Relaxed structures: V5Pd

In V5Pd, one Pd atom in 4 was replaced by Cu, Ag or Pt. All runs used one cell of 24 atoms, in which the atoms and the lattice relaxed.

V5Pd (C2/m), relaxed in r2SCAN:
{"group": "C2/m", "cell": {"a": 4.376, "b": 12.271, "c": 3.001, "beta": 90.01}, "sites": [["Pd", "2d", 0, 0.5, 0.5], ["V", "2a", 0, 0, 0], ["V", "4g", 0, 0.3233, 0], ["V", "4h", 0, 0.1646, 0.5]]}

V5Pd (C2/m), relaxed in PBEsol:
{"group": "C2/m", "cell": {"a": 4.335, "b": 12.219, "c": 2.979, "beta": 90.01}, "sites": [["Pd", "2d", 0, 0.5, 0.5], ["V", "2a", 0, 0, 0], ["V", "4g", 0, 0.3233, 0], ["V", "4h", 0, 0.1644, 0.5]]}

V5Pd (C2/m), relaxed in HSE06:
{"group": "C2/m", "cell": {"a": 4.405, "b": 12.139, "c": 2.973, "beta": 90.01}, "sites": [["Pd", "2d", 0, 0.5, 0.5], ["V", "2a", 0, 0, 0], ["V", "4g", 0, 0.3213, 0], ["V", "4h", 0, 0.1642, 0.5]]}

V5Pd (C2/m), relaxed in HSEsol:
{"group": "C2/m", "cell": {"a": 4.366, "b": 12.037, "c": 2.947, "beta": 90.02}, "sites": [["Pd", "2d", 0, 0.5, 0.5], ["V", "2a", 0, 0, 0], ["V", "4g", 0, 0.3214, 0], ["V", "4h", 0, 0.1641, 0.5]]}

Cu substituting for Pd in V5Pd (C2/m), 1 in 4, relaxed in r2SCAN:
{"group": "C2/m", "cell": {"a": 7.419, "b": 12.224, "c": 7.417, "beta": 108.1}, "sites": [["Cu", "2d", 0, 0.5, 0.5], ["Pd", "2a", 0, 0, 0], ["Pd", "4i", 0.2477, 0, 0.7519], ["V", "4g", 0, 0.3355, 0], ["V", "4h", 0, 0.1648, 0.5], ["V", "4i", 0.1224, 0.5, 0.8698], ["V", "4i", 0.1303, 0, 0.3774], ["V", "8j", 0.1241, 0.1769, 0.8751], ["V", "8j", 0.1245, 0.3249, 0.3762], ["V", "8j", 0.2479, 0.336, 0.748]]}

Cu substituting for Pd in V5Pd (C2/m), 1 in 4, relaxed in PBEsol:
{"group": "C2/m", "cell": {"a": 7.358, "b": 12.177, "c": 7.355, "beta": 108.23}, "sites": [["Cu", "2d", 0, 0.5, 0.5], ["Pd", "2a", 0, 0, 0], ["Pd", "4i", 0.247, 0, 0.7526], ["V", "4g", 0, 0.3358, 0], ["V", "4h", 0, 0.1646, 0.5], ["V", "4i", 0.1223, 0.5, 0.8698], ["V", "4i", 0.1303, 0, 0.3776], ["V", "8j", 0.1238, 0.1771, 0.8752], ["V", "8j", 0.1246, 0.325, 0.3763], ["V", "8j", 0.2478, 0.3362, 0.748]]}

Cu substituting for Pd in V5Pd (C2/m), 1 in 4, relaxed in HSE06:
{"group": "C2/m", "cell": {"a": 7.401, "b": 12.077, "c": 7.396, "beta": 107.11}, "sites": [["Cu", "2d", 0, 0.5, 0.5], ["Pd", "2a", 0, 0, 0], ["Pd", "4i", 0.2488, 0, 0.7509], ["V", "4g", 0, 0.3355, 0], ["V", "4h", 0, 0.1647, 0.5], ["V", "4i", 0.1231, 0.5, 0.8699], ["V", "4i", 0.1298, 0, 0.3769], ["V", "8j", 0.1242, 0.3221, 0.3764], ["V", "8j", 0.1247, 0.1787, 0.8748], ["V", "8j", 0.2488, 0.3359, 0.749]]}

Ag substituting for Pd in V5Pd (C2/m), 1 in 4, relaxed in r2SCAN:
{"group": "C2/m", "cell": {"a": 7.455, "b": 12.272, "c": 7.456, "beta": 107.76}, "sites": [["Ag", "2d", 0, 0.5, 0.5], ["Pd", "2a", 0, 0, 0], ["Pd", "4i", 0.2493, 0.5, 0.2503], ["V", "4g", 0, 0.335, 0], ["V", "4h", 0, 0.1645, 0.5], ["V", "4i", 0.1206, 0, 0.374], ["V", "4i", 0.1263, 0.5, 0.879], ["V", "8j", 0.1246, 0.1772, 0.8755], ["V", "8j", 0.1273, 0.3206, 0.3728], ["V", "8j", 0.2492, 0.336, 0.7504]]}

Ag substituting for Pd in V5Pd (C2/m), 1 in 4, relaxed in PBEsol:
{"group": "C2/m", "cell": {"a": 7.396, "b": 12.217, "c": 7.395, "beta": 107.89}, "sites": [["Ag", "2d", 0, 0.5, 0.5], ["Pd", "2a", 0, 0, 0], ["Pd", "4i", 0.2495, 0.5, 0.2501], ["V", "4g", 0, 0.3353, 0], ["V", "4h", 0, 0.1643, 0.5], ["V", "4i", 0.1207, 0, 0.3742], ["V", "4i", 0.1261, 0.5, 0.879], ["V", "8j", 0.1245, 0.1773, 0.8755], ["V", "8j", 0.1271, 0.3207, 0.373], ["V", "8j", 0.2492, 0.3361, 0.7503]]}

Ag substituting for Pd in V5Pd (C2/m), 1 in 4, relaxed in HSE06:
{"group": "C2/m", "cell": {"a": 7.429, "b": 12.138, "c": 7.432, "beta": 106.81}, "sites": [["Ag", "2d", 0, 0.5, 0.5], ["Pd", "2a", 0, 0, 0], ["Pd", "4i", 0.2494, 0.5, 0.2502], ["V", "4g", 0, 0.3353, 0], ["V", "4h", 0, 0.1642, 0.5], ["V", "4i", 0.1205, 0, 0.3743], ["V", "4i", 0.1263, 0.5, 0.8786], ["V", "8j", 0.1246, 0.1795, 0.8755], ["V", "8j", 0.1276, 0.3182, 0.3725], ["V", "8j", 0.2495, 0.336, 0.7507]]}

Pt substituting for Pd in V5Pd (C2/m), 1 in 4, relaxed in r2SCAN:
{"group": "C2/m", "cell": {"a": 7.43, "b": 12.288, "c": 7.431, "beta": 108.08}, "sites": [["Pd", "2a", 0, 0, 0], ["Pd", "4i", 0.2487, 0, 0.7512], ["Pt", "2d", 0, 0.5, 0.5], ["V", "4g", 0, 0.3353, 0], ["V", "4h", 0, 0.1648, 0.5], ["V", "4i", 0.1243, 0.5, 0.8743], ["V", "4i", 0.1259, 0, 0.3755], ["V", "8j", 0.1248, 0.3242, 0.3751], ["V", "8j", 0.1249, 0.1767, 0.8752], ["V", "8j", 0.2498, 0.3355, 0.7498]]}

Pt substituting for Pd in V5Pd (C2/m), 1 in 4, relaxed in PBEsol:
{"group": "C2/m", "cell": {"a": 7.373, "b": 12.233, "c": 7.37, "beta": 108.16}, "sites": [["Pd", "2a", 0, 0, 0], ["Pd", "4i", 0.2491, 0, 0.7508], ["Pt", "2d", 0, 0.5, 0.5], ["V", "4g", 0, 0.3354, 0], ["V", "4h", 0, 0.1646, 0.5], ["V", "4i", 0.1245, 0.5, 0.8746], ["V", "4i", 0.1256, 0, 0.3753], ["V", "8j", 0.1248, 0.324, 0.3751], ["V", "8j", 0.125, 0.1767, 0.8751], ["V", "8j", 0.2499, 0.3357, 0.7499]]}

Pt substituting for Pd in V5Pd (C2/m), 1 in 4, relaxed in HSE06:
{"group": "C2/m", "cell": {"a": 7.399, "b": 12.157, "c": 7.399, "beta": 107.15}, "sites": [["Pd", "2a", 0, 0, 0], ["Pd", "4i", 0.2493, 0, 0.7507], ["Pt", "2d", 0, 0.5, 0.5], ["V", "4g", 0, 0.3357, 0], ["V", "4h", 0, 0.1645, 0.5], ["V", "4i", 0.1244, 0.5, 0.8745], ["V", "4i", 0.1258, 0, 0.3755], ["V", "8j", 0.1245, 0.3223, 0.3753], ["V", "8j", 0.1249, 0.1786, 0.8752], ["V", "8j", 0.2497, 0.3357, 0.7497]]}

Pt substituting for Pd in V5Pd (C2/m), 1 in 4, relaxed in HSEsol:
{"group": "C2/m", "cell": {"a": 7.333, "b": 12.061, "c": 7.334, "beta": 107.13}, "sites": [["Pd", "2a", 0, 0, 0], ["Pd", "4i", 0.2496, 0, 0.7504], ["Pt", "2d", 0, 0.5, 0.5], ["V", "4g", 0, 0.3358, 0], ["V", "4h", 0, 0.1643, 0.5], ["V", "4i", 0.1246, 0.5, 0.8748], ["V", "4i", 0.1254, 0, 0.3752], ["V", "8j", 0.1245, 0.3223, 0.3753], ["V", "8j", 0.125, 0.1785, 0.8752], ["V", "8j", 0.2498, 0.3359, 0.7498]]}
